Relaxed structures from a DFT study of H on P's site in BP (F-43m)

They can include metastable forms and reference structures, such as a clean host or a free molecule. Learned potentials proposed many of the starting structures, and made any amorphous part.

A periodic cell (B27HP26), relaxed in r2SCAN:
54
Lattice="-6.8043 0 6.8043 0 6.8043 6.8043 -6.8043 6.8043 0" pbc="T T T"
B -2.261 2.275 0.016
B -4.548 4.557 0.013
B -4.539 2.281 2.28
B -6.808 4.559 2.277
B -9.063 6.817 2.277
B -0.075 2.393 2.402
B -4.417 6.73 2.419
P -3.404 3.418 3.403
P -5.689 5.71 3.399
P -7.911 7.94 3.392
B -2.268 2.284 4.549
B -4.55 0.011 4.559
B -6.807 2.273 4.559
B -9.069 4.557 4.556
B -4.537 4.554 4.55
B -6.802 6.826 4.563
B -4.533 9.095 4.564
P -5.687 3.406 5.698
P -7.938 5.692 5.684
P -3.405 5.689 5.676
P -10.228 7.938 5.7
P -5.668 7.958 5.685
P -7.937 10.22 5.674
B -4.421 2.405 6.741
B -6.803 4.558 6.828
B -9.072 6.824 6.829
B -4.534 6.822 6.822
B -0.031 6.775 6.761
B -6.806 9.09 6.822
B -9.067 11.361 6.821
H -12.94 7.458 7.395
P -7.924 3.405 7.945
P -10.221 5.698 7.942
P -3.397 7.954 7.949
P -5.672 10.226 7.949
P -7.939 12.489 7.934
P -5.668 5.69 7.95
P -7.938 7.958 7.951
P -10.209 10.224 7.967
B -9.073 4.551 9.071
B -6.806 6.82 9.09
B -9.064 9.094 9.096
B -11.336 11.368 9.097
P -7.944 5.679 10.208
P -10.215 7.972 10.215
P -5.67 7.955 10.217
P -12.462 10.213 10.21
P -7.93 10.228 10.223
P -10.201 12.502 10.222
B -13.601 11.347 11.346
B -9.075 6.825 11.353
P -7.945 7.941 12.475
P -10.2 10.229 12.492
P -12.492 12.475 12.467

A periodic cell (B27HP26, charge +2), relaxed in HSE06:
54
Lattice="-6.8043 0 6.8043 0 6.8043 6.8043 -6.8043 6.8043 0" pbc="T T T"
B -4.533 2.27 2.27
B -2.261 4.542 2.296
B -0.217 2.5 2.49
B -4.306 6.587 2.487
P -3.402 3.403 3.395
P -5.693 5.662 3.411
P -7.945 7.912 3.412
B -2.264 2.302 4.546
B -9.066 4.541 4.538
B -4.504 4.54 4.546
B -0.009 4.551 4.554
B -6.785 6.821 4.556
B -2.253 6.792 4.554
B -4.538 9.07 4.559
P -5.697 3.417 5.655
P -7.933 5.674 5.664
P -3.398 5.681 5.679
P -10.189 7.908 5.655
P -5.663 7.945 5.684
P -7.926 10.21 5.679
B -4.337 2.466 6.607
B -2.255 4.548 6.796
B -6.791 4.557 6.818
B -9.05 6.815 6.818
B -4.529 6.812 6.816
B -6.796 9.078 6.816
B -2.27 9.066 6.805
B -4.542 11.338 6.804
H -12.872 7.535 7.496
P -7.947 3.417 7.902
P -10.189 5.66 7.902
P -5.665 5.687 7.939
P -7.922 7.942 7.939
P -3.398 7.946 7.938
P -5.661 10.209 7.937
P -7.924 12.487 7.947
P -10.197 10.215 7.982
B -4.54 4.558 9.076
B -6.797 6.811 9.081
B -2.27 6.807 9.066
B -9.049 9.069 9.075
B -6.799 11.338 9.066
P -7.927 5.68 10.206
P -5.663 7.944 10.201
P -10.189 7.975 10.219
P -12.439 10.225 10.222
P -7.928 10.213 10.206
P -10.198 12.483 10.206
B -4.542 6.803 11.335
B -6.803 9.065 11.335
P -7.928 7.947 12.477
P -10.197 10.215 12.474
P -12.466 12.484 12.475
B -6.802 6.802 13.592

A periodic cell (B27HP26, charge +1, net moment 1 μB), relaxed in HSE06:
54
Lattice="-6.8043 0 6.8043 0 6.8043 6.8043 -6.8043 6.8043 0" pbc="T T T"
B -6.792 6.791 0.004
B -2.263 0.007 2.268
B -4.53 2.272 2.273
B -0.143 2.435 2.409
B -4.32 6.592 2.47
P -3.395 3.407 3.395
P -5.697 5.671 3.404
P -7.927 7.935 3.388
B -4.541 0.005 4.54
B -6.801 2.265 4.541
B -2.256 2.289 4.538
B -9.069 4.544 4.539
B -4.512 4.542 4.543
B -6.795 6.829 4.548
B -4.543 9.083 4.55
B -2.246 6.803 4.559
P -5.692 3.419 5.665
P -7.935 5.68 5.663
P -3.394 5.68 5.675
P -10.202 7.923 5.666
P -5.663 7.949 5.676
P -7.928 10.217 5.671
B -4.36 2.453 6.635
B -9.067 2.271 6.811
B -6.799 4.561 6.819
B -9.056 6.821 6.817
B -4.529 6.814 6.811
B -6.8 9.082 6.811
B -4.542 11.338 6.804
B -9.058 11.353 6.806
H -12.894 7.477 7.539
P -7.937 3.414 7.924
P -10.192 5.662 7.904
P -5.664 5.688 7.939
P -7.924 7.946 7.939
P -3.396 7.946 7.936
P -5.662 10.207 7.937
P -7.929 12.483 7.943
P -10.202 10.221 7.975
B -9.062 4.542 9.085
B -4.541 4.558 9.084
B -6.801 6.812 9.085
B -9.055 9.072 9.076
B -6.802 11.337 9.067
P -7.93 5.676 10.211
P -5.663 7.946 10.204
P -10.196 7.973 10.217
P -12.468 10.222 10.209
P -7.929 10.213 10.209
P -10.199 12.489 10.207
B -13.598 11.358 11.358
P -7.919 7.946 12.492
P -10.196 10.214 12.474
P -12.473 12.484 12.478

A periodic cell (B27HP26), relaxed in HSE06:
54
Lattice="-6.8043 0 6.8043 0 6.8043 6.8043 -6.8043 6.8043 0" pbc="T T T"
B -2.29 2.291 0.001
B -4.543 4.559 0.017
B -2.287 0.024 2.27
B -4.549 2.286 2.272
B -0.119 2.396 2.337
B -6.806 4.556 2.276
B -4.49 6.756 2.319
P -3.411 3.415 3.398
P -5.664 5.679 3.403
P -7.93 7.942 3.374
B -4.553 0.022 4.539
B -6.821 2.29 4.532
B -2.277 2.285 4.54
B -0.01 4.55 4.539
B -9.089 4.558 4.538
B -4.549 4.553 4.538
B -6.805 6.819 4.532
B -4.546 9.079 4.531
P -5.699 3.429 5.659
P -7.955 5.697 5.661
P -3.415 5.687 5.667
P -10.237 7.942 5.686
P -5.683 7.956 5.663
P -7.944 10.218 5.669
B -4.482 2.402 6.697
B -0.133 6.743 6.688
B -6.821 4.564 6.805
B -2.28 4.552 6.801
B -9.091 6.816 6.821
B -4.55 6.823 6.806
B -6.815 9.086 6.811
P -7.953 3.423 7.923
P -5.685 5.692 7.931
P -7.955 7.955 7.934
P -3.418 7.959 7.931
P -5.683 10.225 7.934
P -10.207 5.676 7.958
P -10.241 10.208 7.957
P -7.935 12.513 7.958
H -11.971 7.434 8.423
B -9.076 4.544 9.072
B -4.554 4.56 9.074
B -6.817 6.823 9.076
B -9.089 9.079 9.081
P -7.946 5.683 10.202
P -10.214 7.937 10.205
P -5.685 7.958 10.203
P -12.476 10.207 10.181
P -7.956 10.229 10.197
P -10.222 12.496 10.201
B -9.086 6.82 11.34
P -7.96 7.974 12.464
P -10.228 10.228 12.465
P -12.473 12.506 12.486

A periodic cell (B27HP26, charge -1, net moment 1 μB), relaxed in HSE06:
54
Lattice="-6.8043 0 6.8043 0 6.8043 6.8043 -6.8043 6.8043 0" pbc="T T T"
B -2.267 0.018 2.271
B -4.541 2.281 2.272
B -0.091 2.377 2.346
B -6.806 4.556 2.276
B -4.515 6.777 2.321
P -3.401 3.413 3.399
P -5.663 5.678 3.408
P -7.92 7.956 3.378
B -4.546 0.011 4.536
B -6.817 2.284 4.533
B -4.553 4.544 4.54
B -9.084 4.551 4.54
B -6.809 6.814 4.537
B -9.076 9.066 4.538
P -5.689 3.414 5.668
P -7.952 5.69 5.668
P -3.408 5.679 5.668
P -10.238 7.943 5.682
P -5.679 7.95 5.664
P -7.94 10.215 5.66
B -4.499 2.362 6.713
B -0.081 6.76 6.705
B -9.074 2.285 6.811
B -6.82 4.55 6.811
B -11.348 4.558 6.816
B -9.095 6.813 6.82
B -4.544 6.817 6.809
B -6.813 9.084 6.811
B -9.075 11.349 6.817
P -7.935 3.406 7.947
P -5.68 5.68 7.933
P -7.954 7.95 7.934
P -3.405 7.952 7.933
P -10.249 10.193 7.944
P -5.678 10.222 7.935
P -7.915 12.517 7.939
P -10.225 5.687 7.96
H -12.025 7.465 8.462
B -9.08 4.548 9.058
B -4.55 4.545 9.079
B -6.816 6.815 9.076
B -9.092 9.076 9.079
P -7.945 5.673 10.204
P -10.217 7.935 10.209
P -5.68 7.952 10.199
P -12.493 10.204 10.19
P -7.953 10.222 10.195
P -10.213 12.488 10.195
B -9.081 6.826 11.341
B -11.349 9.083 11.34
B -13.591 11.352 11.344
P -7.942 7.955 12.471
P -10.218 10.22 12.472
P -12.482 12.502 12.481

A periodic cell (B27HP26, charge -2, net moment 2 μB), relaxed in HSE06:
54
Lattice="-6.8043 0 6.8043 0 6.8043 6.8043 -6.8043 6.8043 0" pbc="T T T"
B -2.266 0.01 2.268
B -4.541 2.278 2.264
B -0.068 2.344 2.304
B -6.81 4.556 2.266
B -4.508 6.778 2.294
P -3.398 3.41 3.392
P -5.658 5.68 3.386
P -7.914 7.969 3.353
B -4.545 0.014 4.547
B -6.811 2.28 4.544
B -4.56 4.546 4.528
B -9.082 4.551 4.534
B -6.808 6.817 4.517
B -9.069 9.052 4.525
P -7.941 10.216 5.65
P -5.661 3.399 5.676
P -7.943 5.689 5.659
P -3.403 5.674 5.657
P -5.677 7.949 5.652
P -10.238 7.964 5.682
B -4.477 2.365 6.722
B -0.094 6.747 6.718
B -9.071 2.281 6.799
B -6.811 4.539 6.799
B -11.349 4.56 6.804
B -9.091 6.817 6.804
B -4.541 6.814 6.795
B -6.811 9.084 6.798
B -9.073 11.347 6.824
P -7.92 3.389 7.945
P -10.216 5.684 7.946
P -5.674 5.675 7.925
P -7.949 7.95 7.927
P -3.403 7.947 7.925
P -10.237 10.199 7.918
P -5.677 10.222 7.927
P -7.925 12.51 7.92
H -12.006 7.464 8.414
B -9.073 4.54 9.043
B -4.541 4.539 9.072
B -6.809 6.814 9.068
B -9.088 9.083 9.069
P -7.942 5.67 10.194
P -10.214 7.934 10.188
P -5.677 7.95 10.202
P -12.502 10.189 10.158
P -7.945 10.217 10.196
P -10.216 12.49 10.195
B -9.08 6.831 11.33
B -11.35 9.082 11.32
B -13.582 11.343 11.33
P -7.934 7.936 12.477
P -10.22 10.216 12.463
P -12.495 12.51 12.485

A periodic cell (B27HP26, charge +2), relaxed in DD-RSH-CAM:
54
Lattice="-6.8043 0 6.8043 0 6.8043 6.8043 -6.8043 6.8043 0" pbc="T T T"
B -4.533 2.27 2.27
B -2.261 4.541 2.295
B -0.212 2.497 2.486
B -4.309 6.592 2.482
P -3.401 3.403 3.395
P -5.692 5.664 3.409
P -7.943 7.913 3.411
B -2.264 2.302 4.547
B -9.066 4.541 4.538
B -4.505 4.539 4.547
B -0.009 4.551 4.554
B -6.785 6.821 4.556
B -2.253 6.791 4.553
B -4.538 9.07 4.56
P -5.697 3.416 5.657
P -7.933 5.674 5.663
P -3.399 5.68 5.679
P -10.191 7.908 5.657
P -5.663 7.945 5.684
P -7.926 10.209 5.679
B -4.342 2.462 6.613
B -2.255 4.548 6.796
B -6.791 4.558 6.818
B -9.05 6.816 6.818
B -4.529 6.812 6.816
B -6.796 9.078 6.816
B -2.27 9.066 6.805
B -4.543 11.338 6.804
H -12.872 7.534 7.498
P -7.945 3.416 7.901
P -10.19 5.662 7.902
P -5.665 5.687 7.939
P -7.922 7.942 7.939
P -3.398 7.946 7.938
P -5.661 10.209 7.937
P -7.924 12.488 7.948
P -10.199 10.214 7.982
B -4.54 4.559 9.076
B -6.797 6.811 9.081
B -2.269 6.808 9.066
B -9.049 9.069 9.076
B -6.799 11.338 9.066
P -7.927 5.679 10.205
P -5.663 7.944 10.201
P -10.19 7.976 10.218
P -12.439 10.224 10.22
P -7.927 10.214 10.206
P -10.198 12.483 10.206
B -4.542 6.803 11.335
B -6.803 9.065 11.336
P -7.928 7.947 12.477
P -10.197 10.215 12.473
P -12.466 12.484 12.475
B -6.802 6.802 13.593

A periodic cell (B27HP26, charge +1, net moment 1 μB), relaxed in DD-RSH-CAM:
54
Lattice="-6.8043 0 6.8043 0 6.8043 6.8043 -6.8043 6.8043 0" pbc="T T T"
B -2.264 2.27 0.006
B -6.79 6.796 0.01
B -2.265 0.006 2.267
B -4.531 2.271 2.273
B -0.148 2.439 2.412
B -4.323 6.596 2.463
P -3.396 3.407 3.394
P -5.695 5.672 3.4
P -7.927 7.932 3.387
B -4.541 0.005 4.541
B -6.8 2.265 4.542
B -2.256 2.29 4.537
B -9.069 4.543 4.539
B -4.512 4.542 4.543
B -6.793 6.827 4.548
B -4.543 9.081 4.549
B -2.245 6.804 4.56
P -5.69 3.417 5.666
P -7.935 5.68 5.662
P -3.394 5.679 5.674
P -10.202 7.923 5.667
P -5.663 7.948 5.676
P -7.928 10.217 5.671
B -4.363 2.448 6.64
B -6.797 4.561 6.817
B -9.056 6.821 6.817
B -4.529 6.813 6.811
B -6.8 9.081 6.811
B -4.541 11.339 6.804
B -9.058 11.354 6.807
H -12.895 7.483 7.546
P -7.938 3.414 7.92
P -10.192 5.662 7.905
P -5.664 5.688 7.939
P -7.924 7.946 7.938
P -3.397 7.946 7.936
P -5.662 10.207 7.936
P -7.928 12.484 7.944
P -10.202 10.219 7.974
B -9.061 4.541 9.085
B -4.54 4.558 9.083
B -6.8 6.812 9.084
B -9.055 9.071 9.077
B -6.801 11.337 9.067
P -7.93 5.676 10.21
P -5.664 7.946 10.204
P -10.196 7.97 10.215
P -12.466 10.222 10.209
P -7.928 10.212 10.209
P -10.2 12.489 10.208
B -13.598 11.359 11.359
P -7.918 7.946 12.493
P -10.197 10.214 12.473
P -12.473 12.486 12.48

A periodic cell (B27HP26), relaxed in DD-RSH-CAM:
54
Lattice="-6.8043 0 6.8043 0 6.8043 6.8043 -6.8043 6.8043 0" pbc="T T T"
B -2.289 2.291 0.002
B -4.543 4.559 0.018
B -2.286 0.023 2.271
B -4.549 2.286 2.273
B -0.118 2.396 2.338
B -6.805 4.556 2.277
B -4.496 6.762 2.313
P -3.41 3.415 3.398
P -5.664 5.681 3.402
P -7.929 7.942 3.374
B -4.552 0.022 4.54
B -6.821 2.29 4.532
B -2.276 2.285 4.54
B -0.01 4.549 4.539
B -9.089 4.557 4.539
B -4.549 4.553 4.537
B -6.805 6.818 4.532
B -4.546 9.078 4.532
P -5.699 3.429 5.66
P -7.955 5.697 5.661
P -3.415 5.687 5.667
P -10.237 7.941 5.687
P -5.683 7.956 5.663
P -7.943 10.217 5.669
B -4.481 2.401 6.697
B -0.132 6.742 6.689
B -6.821 4.564 6.806
B -2.279 4.552 6.801
B -9.091 6.815 6.821
B -4.549 6.823 6.806
B -6.815 9.086 6.811
P -7.952 3.422 7.924
P -5.685 5.691 7.931
P -7.954 7.955 7.934
P -3.417 7.958 7.931
P -5.682 10.225 7.934
P -10.209 5.678 7.959
P -10.24 10.207 7.958
P -7.934 12.513 7.959
H -11.978 7.44 8.417
B -9.076 4.545 9.071
B -4.553 4.56 9.075
B -6.817 6.823 9.076
B -9.088 9.079 9.081
P -7.946 5.683 10.202
P -10.216 7.936 10.204
P -5.685 7.958 10.203
P -12.475 10.206 10.181
P -7.956 10.229 10.197
P -10.222 12.495 10.201
B -9.087 6.821 11.339
P -7.959 7.973 12.464
P -10.228 10.228 12.466
P -12.473 12.505 12.486

A periodic cell (B27HP26, charge -1, net moment 1 μB), relaxed in DD-RSH-CAM:
54
Lattice="-6.8043 0 6.8043 0 6.8043 6.8043 -6.8043 6.8043 0" pbc="T T T"
B -2.267 0.019 2.272
B -4.541 2.281 2.272
B -0.087 2.372 2.341
B -6.805 4.556 2.277
B -4.518 6.781 2.318
P -3.4 3.413 3.398
P -5.662 5.68 3.407
P -7.918 7.956 3.377
B -4.546 0.011 4.536
B -4.553 4.544 4.539
B -9.084 4.551 4.54
B -6.809 6.814 4.538
B -9.076 9.065 4.537
P -5.69 3.414 5.668
P -7.952 5.69 5.669
P -3.408 5.679 5.668
P -10.239 7.942 5.683
P -5.679 7.95 5.664
P -7.939 10.215 5.66
B -4.501 2.359 6.713
B -0.078 6.765 6.707
B -9.074 2.285 6.812
B -6.821 4.549 6.812
B -11.347 4.558 6.817
B -9.096 6.813 6.821
B -4.544 6.817 6.809
B -6.813 9.083 6.811
B -9.074 11.348 6.817
P -7.933 3.404 7.949
P -5.68 5.68 7.933
P -7.953 7.95 7.934
P -3.405 7.952 7.933
P -10.252 10.19 7.945
P -5.678 10.222 7.935
P -7.913 12.521 7.94
P -10.226 5.688 7.962
H -12.029 7.47 8.46
B -9.079 4.547 9.056
B -4.552 4.544 9.08
B -6.817 6.814 9.076
B -9.092 9.075 9.079
P -7.945 5.672 10.204
P -10.218 7.934 10.208
P -5.68 7.952 10.198
P -12.495 10.202 10.188
P -7.954 10.223 10.194
P -10.213 12.488 10.194
B -9.081 6.827 11.34
B -11.349 9.083 11.34
B -6.818 9.088 11.337
B -13.589 11.352 11.343
P -7.942 7.955 12.472
P -10.219 10.22 12.472
P -12.481 12.504 12.483

A periodic cell (B27HP26, charge -2, net moment 2 μB), relaxed in DD-RSH-CAM:
54
Lattice="-6.8043 0 6.8043 0 6.8043 6.8043 -6.8043 6.8043 0" pbc="T T T"
B -2.266 0.01 2.268
B -4.541 2.278 2.264
B -0.068 2.344 2.304
B -6.81 4.556 2.266
B -4.508 6.778 2.294
P -3.398 3.41 3.392
P -5.658 5.68 3.386
P -7.914 7.969 3.353
B -4.545 0.014 4.547
B -6.811 2.28 4.544
B -4.56 4.546 4.528
B -9.082 4.551 4.534
B -6.808 6.817 4.517
B -9.069 9.052 4.525
P -7.941 10.216 5.65
P -5.661 3.399 5.676
P -7.943 5.689 5.659
P -3.403 5.674 5.657
P -5.677 7.949 5.652
P -10.238 7.964 5.682
B -4.477 2.365 6.722
B -0.094 6.747 6.718
B -9.071 2.281 6.799
B -6.811 4.539 6.799
B -11.349 4.56 6.804
B -9.091 6.817 6.804
B -4.541 6.814 6.795
B -6.811 9.084 6.798
B -9.073 11.347 6.824
P -7.92 3.389 7.945
P -10.216 5.684 7.946
P -5.674 5.675 7.925
P -7.949 7.95 7.927
P -3.403 7.947 7.925
P -10.237 10.199 7.918
P -5.677 10.222 7.927
P -7.925 12.51 7.92
H -12.006 7.464 8.414
B -9.073 4.54 9.043
B -4.541 4.539 9.072
B -6.809 6.814 9.068
B -9.088 9.083 9.069
P -7.942 5.67 10.194
P -10.214 7.934 10.188
P -5.677 7.95 10.202
P -12.502 10.189 10.158
P -7.945 10.217 10.196
P -10.216 12.49 10.195
B -9.08 6.831 11.33
B -11.35 9.082 11.32
B -13.582 11.343 11.33
P -7.934 7.936 12.477
P -10.22 10.216 12.463
P -12.495 12.51 12.485

A periodic cell (B27HP26), relaxed in HSE06:
54
Lattice="-6.8043 0 6.8043 0 6.8043 6.8043 -6.8043 6.8043 0" pbc="T T T"
B -2.259 2.275 0.016
B -4.547 4.559 0.012
B -4.54 2.281 2.281
B -6.806 4.559 2.278
B -9.062 6.819 2.278
B -0.059 2.384 2.395
B -4.426 6.745 2.412
P -3.406 3.418 3.402
P -5.691 5.712 3.4
P -7.909 7.939 3.394
B -2.268 2.284 4.549
B -4.539 4.554 4.55
B -6.807 2.276 4.557
B -9.069 4.558 4.56
B -11.35 6.814 4.559
B -6.801 6.827 4.567
B -4.532 9.096 4.566
P -5.686 3.406 5.697
P -7.937 5.692 5.686
P -3.409 5.689 5.676
P -10.226 7.94 5.701
P -5.667 7.96 5.686
P -7.937 10.216 5.676
B -0.041 6.764 6.75
B -4.424 2.402 6.754
B -6.802 4.557 6.83
B -2.262 4.558 6.817
B -9.073 6.824 6.829
B -4.535 6.823 6.825
B -6.805 9.089 6.826
H -12.947 7.449 7.38
P -7.923 3.405 7.946
P -10.221 5.698 7.943
P -3.397 7.956 7.949
P -5.67 10.228 7.947
P -7.942 12.486 7.936
P -5.668 5.69 7.952
P -7.939 7.957 7.951
P -10.201 10.231 7.97
B -9.073 4.55 9.072
B -6.805 6.822 9.091
B -9.063 9.094 9.097
B -11.336 11.367 9.098
P -7.944 5.681 10.205
P -10.212 7.976 10.219
P -5.669 7.954 10.22
P -12.46 10.217 10.214
P -7.932 10.231 10.223
P -10.199 12.5 10.22
B -13.606 11.344 11.344
B -9.078 6.822 11.351
P -7.949 7.942 12.469
P -10.199 10.228 12.493
P -12.492 12.471 12.461

A periodic cell (B27HP26), relaxed in DD-RSH-CAM:
54
Lattice="-6.8043 0 6.8043 0 6.8043 6.8043 -6.8043 6.8043 0" pbc="T T T"
B -2.26 2.275 0.016
B -4.547 4.559 0.012
B -4.54 2.28 2.281
B -6.807 4.559 2.278
B -9.063 6.819 2.278
B -0.066 2.386 2.397
B -4.424 6.739 2.414
P -3.406 3.418 3.401
P -5.691 5.711 3.399
P -7.91 7.938 3.393
B -2.268 2.285 4.549
B -4.539 4.554 4.55
B -6.808 2.275 4.558
B -9.07 4.558 4.559
B -11.351 6.813 4.559
B -6.802 6.827 4.566
B -4.533 9.095 4.566
P -5.687 3.406 5.696
P -7.937 5.691 5.685
P -3.408 5.69 5.676
P -10.226 7.939 5.7
P -5.667 7.959 5.686
P -7.936 10.217 5.675
B -4.422 2.404 6.749
B -6.802 4.556 6.829
B -2.261 4.559 6.818
B -9.073 6.823 6.829
B -4.536 6.822 6.825
B -0.035 6.771 6.757
B -6.805 9.089 6.825
H -12.941 7.456 7.388
P -7.925 3.406 7.945
P -10.22 5.697 7.942
P -3.397 7.955 7.949
P -5.67 10.227 7.947
P -7.94 12.488 7.936
P -5.668 5.689 7.952
P -7.939 7.957 7.95
P -10.202 10.231 7.969
B -9.073 4.55 9.072
B -6.805 6.822 9.091
B -9.064 9.094 9.096
B -11.337 11.367 9.098
P -7.944 5.681 10.205
P -10.213 7.975 10.218
P -5.669 7.954 10.22
P -12.461 10.216 10.213
P -7.932 10.23 10.222
P -10.2 12.5 10.22
B -13.605 11.345 11.345
B -9.077 6.822 11.352
P -7.947 7.942 12.471
P -10.2 10.227 12.493
P -12.492 12.473 12.462

A periodic cell (B27HP26, charge +1, atomic moments summing to 0.4 μB), relaxed in r2SCAN:
54
Lattice="-6.8043 0 6.8043 0 6.8043 6.8043 -6.8043 6.8043 0" pbc="T T T"
B -4.535 4.539 0.008
B -6.796 4.537 2.27
B -4.519 6.786 2.281
B -0.168 2.441 2.413
P -3.409 3.41 3.387
P -5.669 5.682 3.386
P -7.934 7.922 3.385
B -2.271 2.286 4.529
B -0.015 4.542 4.531
B -4.537 4.552 4.522
B -6.798 6.807 4.534
B -2.279 6.803 4.524
B -4.535 9.068 4.533
P -5.697 3.42 5.651
P -7.946 5.679 5.655
P -3.414 5.682 5.66
P -10.213 7.919 5.664
P -5.674 7.945 5.657
P -7.933 10.202 5.662
B -4.385 2.441 6.629
B -0.168 6.654 6.63
B -2.27 4.542 6.778
B -6.81 4.553 6.806
B -9.073 6.806 6.811
B -4.543 6.815 6.802
B -6.803 9.072 6.805
B -2.282 9.082 6.806
P -7.956 3.422 7.918
P -10.218 5.685 7.936
P -5.677 5.681 7.925
P -7.943 7.944 7.928
P -3.41 7.948 7.925
P -5.675 10.211 7.927
P -10.211 10.21 7.954
P -7.939 12.484 7.956
H -12.028 7.49 8.383
B -9.088 4.555 9.066
B -4.548 4.551 9.063
B -6.807 6.814 9.067
B -2.282 6.82 9.064
B -9.073 9.067 9.074
B -4.542 9.079 9.068
P -7.942 5.678 10.189
P -10.214 7.939 10.192
P -5.676 7.946 10.193
P -12.458 10.205 10.193
P -7.946 10.215 10.193
P -10.213 12.481 10.191
B -4.544 6.816 11.326
B -6.806 9.078 11.327
B -9.078 11.348 11.335
P -7.951 7.971 12.458
P -10.215 10.216 12.459
P -12.454 12.481 12.467
